Relaxed structures: RhNiAs

In RhNiAs, every Ni atom was replaced by Cu, Pd or Pt. Each began in the structure of RhNiAs, and the atoms and the lattice relaxed within its symmetry.

RhNiAs (F-43m), relaxed in PBEsol (our DFT code):
{"group": "F-43m", "cell": {"a": 5.544}, "sites": [["As", "4c", 0.25, 0.25, 0.25], ["Ni", "4a", 0, 0, 0], ["Rh", "4b", 0, 0, 0.5]]}

RhNiAs (F-43m), relaxed in AM05 (VASP):
{"group": "F-43m", "cell": {"a": 5.54}, "sites": [["As", "4c", 0.25, 0.25, 0.25], ["Ni", "4a", 0, 0, 0], ["Rh", "4b", 0, 0, 0.5]]}

RhNiAs (F-43m), relaxed in vdW-DF3-opt1 (Quantum ESPRESSO):
{"group": "F-43m", "cell": {"a": 5.582}, "sites": [["As", "4c", 0.25, 0.25, 0.25], ["Ni", "4a", 0, 0, 0], ["Rh", "4b", 0, 0, 0.5]]}

RhNiAs (F-43m), relaxed in r2SCAN (our DFT code):
{"group": "F-43m", "cell": {"a": 5.57}, "sites": [["As", "4c", 0.25, 0.25, 0.25], ["Ni", "4a", 0, 0, 0], ["Rh", "4b", 0, 0, 0.5]]}

RhCuAs (F-43m), relaxed in AM05 (VASP):
{"group": "F-43m", "cell": {"a": 5.644}, "sites": [["As", "4c", 0.25, 0.25, 0.25], ["Cu", "4a", 0, 0, 0], ["Rh", "4b", 0, 0, 0.5]]}

RhCuAs (F-43m), relaxed in vdW-DF3-opt1 (Quantum ESPRESSO):
{"group": "F-43m", "cell": {"a": 5.684}, "sites": [["As", "4c", 0.25, 0.25, 0.25], ["Cu", "4a", 0, 0, 0], ["Rh", "4b", 0, 0, 0.5]]}

RhCuAs (F-43m), relaxed in r2SCAN (our DFT code):
{"group": "F-43m", "cell": {"a": 5.68}, "sites": [["As", "4c", 0.25, 0.25, 0.25], ["Cu", "4a", 0, 0, 0], ["Rh", "4b", 0, 0, 0.5]]}

RhPdAs (F-43m), relaxed in AM05 (VASP):
{"group": "F-43m", "cell": {"a": 5.729}, "sites": [["As", "4c", 0.25, 0.25, 0.25], ["Pd", "4a", 0, 0, 0], ["Rh", "4b", 0, 0, 0.5]]}

RhPdAs (F-43m), relaxed in vdW-DF3-opt1 (Quantum ESPRESSO):
{"group": "F-43m", "cell": {"a": 5.779}, "sites": [["As", "4c", 0.25, 0.25, 0.25], ["Pd", "4a", 0, 0, 0], ["Rh", "4b", 0, 0, 0.5]]}

RhPdAs (F-43m), relaxed in r2SCAN (our DFT code):
{"group": "F-43m", "cell": {"a": 5.772}, "sites": [["As", "4c", 0.25, 0.25, 0.25], ["Pd", "4a", 0, 0, 0], ["Rh", "4b", 0, 0, 0.5]]}

RhPtAs (F-43m), relaxed in AM05 (VASP):
{"group": "F-43m", "cell": {"a": 5.746}, "sites": [["As", "4c", 0.25, 0.25, 0.25], ["Pt", "4a", 0, 0, 0], ["Rh", "4b", 0, 0, 0.5]]}

RhPtAs (F-43m), relaxed in vdW-DF3-opt1 (Quantum ESPRESSO):
{"group": "F-43m", "cell": {"a": 5.796}, "sites": [["As", "4c", 0.25, 0.25, 0.25], ["Pt", "4a", 0, 0, 0], ["Rh", "4b", 0, 0, 0.5]]}

RhPtAs (F-43m), relaxed in r2SCAN (our DFT code):
{"group": "F-43m", "cell": {"a": 5.783}, "sites": [["As", "4c", 0.25, 0.25, 0.25], ["Pt", "4a", 0, 0, 0], ["Rh", "4b", 0, 0, 0.5]]}

RhPdAs (F-43m), held on the lattice of RhNiAs, relaxed in PBEsol (our DFT code):
{"group": "F-43m", "cell": {"a": 5.544}, "sites": [["As", "4c", 0.25, 0.25, 0.25], ["Pd", "4a", 0, 0, 0], ["Rh", "4b", 0, 0, 0.5]]}

RhPdAs (F-43m), held on the lattice of RhNiAs, relaxed in AM05 (VASP):
{"group": "F-43m", "cell": {"a": 5.54}, "sites": [["As", "4c", 0.25, 0.25, 0.25], ["Pd", "4a", 0, 0, 0], ["Rh", "4b", 0, 0, 0.5]]}

RhPdAs (F-43m), held on the lattice of RhNiAs, relaxed in vdW-DF3-opt1 (Quantum ESPRESSO):
{"group": "F-43m", "cell": {"a": 5.582}, "sites": [["As", "4c", 0.25, 0.25, 0.25], ["Pd", "4a", 0, 0, 0], ["Rh", "4b", 0, 0, 0.5]]}

RhPdAs (F-43m), held on the lattice of RhNiAs, relaxed in r2SCAN (our DFT code):
{"group": "F-43m", "cell": {"a": 5.57}, "sites": [["As", "4c", 0.25, 0.25, 0.25], ["Pd", "4a", 0, 0, 0], ["Rh", "4b", 0, 0, 0.5]]}
